Relaxed structures: ZrSiTe

In a sheet of ZrSiTe, every Zr atom was replaced by Ti, Sn or Hf. Each began in the structure of ZrSiTe, and the atoms and the in-plane lattice relaxed within its symmetry.

A sheet of ZrSiTe, relaxed in r2SCAN (VASP):
6
Lattice="3.6804 0 0 0 3.6804 0 0 0 19.8975" pbc="T T F"
Te 1.84 0 6.43
Zr 0 1.84 7.814
Si 0 0 9.949
Si 1.84 1.84 9.949
Zr 1.84 0 12.083
Te 0 1.84 13.467

A sheet of ZrSiTe, relaxed in PBEsol (VASP):
6
Lattice="3.6428 0 0 0 3.6428 0 0 0 19.8975" pbc="T T F"
Te 1.821 0 6.461
Zr 0 1.821 7.823
Si 0 0 9.949
Si 1.821 1.821 9.949
Zr 1.821 0 12.075
Te 0 1.821 13.437

A sheet of ZrSiTe, relaxed in WC (GPAW):
6
Lattice="3.6431 0 0 0 3.6431 0 0 0 19.8975" pbc="T T F"
Te 1.822 0 6.46
Zr 0 1.822 7.821
Si 0 0 9.949
Si 1.822 1.822 9.949
Zr 1.822 0 12.077
Te 0 1.822 13.438

A sheet of ZrSiTe, relaxed in LDA (SIESTA):
6
Lattice="3.6303 0 0 0 3.6303 0 0 0 19.8975" pbc="T T F"
Te 1.815 0 6.463
Zr 0 1.815 7.836
Si 0 0 9.949
Si 1.815 1.815 9.949
Zr 1.815 0 12.061
Te 0 1.815 13.434

A sheet of TiSiTe, relaxed in r2SCAN (VASP):
6
Lattice="3.5387 0 0 0 3.5387 0 0 0 19.8645" pbc="T T F"
Te 1.769 0 6.603
Ti 0 1.769 7.932
Si 0 0 9.932
Si 1.769 1.769 9.932
Ti 1.769 0 11.932
Te 0 1.769 13.261

A sheet of TiSiTe, relaxed in PBEsol (VASP):
6
Lattice="3.5107 0 0 0 3.5107 0 0 0 19.8645" pbc="T T F"
Te 1.755 0 6.649
Ti 0 1.755 7.943
Si 0 0 9.932
Si 1.755 1.755 9.932
Ti 1.755 0 11.921
Te 0 1.755 13.216

A sheet of TiSiTe, relaxed in LDA (SIESTA):
6
Lattice="3.4991 0 0 0 3.4991 0 0 0 19.8645" pbc="T T F"
Te 1.75 0 6.645
Ti 0 1.75 7.952
Si 0 0 9.932
Si 1.75 1.75 9.932
Ti 1.75 0 11.913
Te 0 1.75 13.22

A sheet of SnSiTe, relaxed in r2SCAN (VASP):
6
Lattice="3.7345 0 0 0 3.7345 0 0 0 19.3871" pbc="T T F"
Te 1.867 0 5.765
Sn 0 1.867 7.235
Si 0 0 9.694
Si 1.867 1.867 9.694
Sn 1.867 0 12.152
Te 0 1.867 13.622

A sheet of SnSiTe, relaxed in LDA (SIESTA):
6
Lattice="3.7009 0 0 0 3.7009 0 0 0 19.3871" pbc="T T F"
Te 1.85 0 5.804
Sn 0 1.85 7.306
Si 0 0 9.694
Si 1.85 1.85 9.694
Sn 1.85 0 12.081
Te 0 1.85 13.583

A sheet of HfSiTe, relaxed in r2SCAN (VASP):
6
Lattice="3.6484 0 0 0 3.6484 0 0 0 20.057" pbc="T T F"
Te 1.824 0 6.543
Hf 0 1.824 7.935
Si 0 0 10.029
Si 1.824 1.824 10.029
Hf 1.824 0 12.122
Te 0 1.824 13.514

A sheet of HfSiTe, relaxed in PBEsol (VASP):
6
Lattice="3.6163 0 0 0 3.6163 0 0 0 20.057" pbc="T T F"
Te 1.808 0 6.562
Hf 0 1.808 7.937
Si 0 0 10.029
Si 1.808 1.808 10.029
Hf 1.808 0 12.12
Te 0 1.808 13.495

A sheet of HfSiTe, relaxed in WC (GPAW):
6
Lattice="3.6233 0 0 0 3.6233 0 0 0 20.057" pbc="T T F"
Te 1.812 0 6.553
Hf 0 1.812 7.932
Si 0 0 10.029
Si 1.812 1.812 10.029
Hf 1.812 0 12.125
Te 0 1.812 13.504

A sheet of HfSiTe, relaxed in LDA (SIESTA):
6
Lattice="3.5977 0 0 0 3.5977 0 0 0 20.057" pbc="T T F"
Te 1.799 0 6.577
Hf 0 1.799 7.958
Si 0 0 10.029
Si 1.799 1.799 10.029
Hf 1.799 0 12.099
Te 0 1.799 13.48

A sheet of TiSiTe, held on the lattice of ZrSiTe, relaxed in r2SCAN (VASP):
6
Lattice="3.6713 0 0 0 3.6713 0 0 0 19.8975" pbc="T T F"
Te 1.836 0 6.719
Ti 0 1.836 7.973
Si 0 0 9.949
Si 1.836 1.836 9.949
Ti 1.836 0 11.924
Te 0 1.836 13.179

A sheet of TiSiTe, held on the lattice of ZrSiTe, relaxed in PBEsol (VASP):
6
Lattice="3.6365 0 0 0 3.6365 0 0 0 19.8975" pbc="T T F"
Te 1.818 0 6.772
Ti 0 1.818 7.986
Si 0 0 9.949
Si 1.818 1.818 9.949
Ti 1.818 0 11.911
Te 0 1.818 13.126

A sheet of TiSiTe, held on the lattice of ZrSiTe, relaxed in LDA (SIESTA):
6
Lattice="3.6252 0 0 0 3.6252 0 0 0 19.8975" pbc="T T F"
Te 1.813 0 6.771
Ti 0 1.813 7.994
Si 0 0 9.949
Si 1.813 1.813 9.949
Ti 1.813 0 11.903
Te 0 1.813 13.126
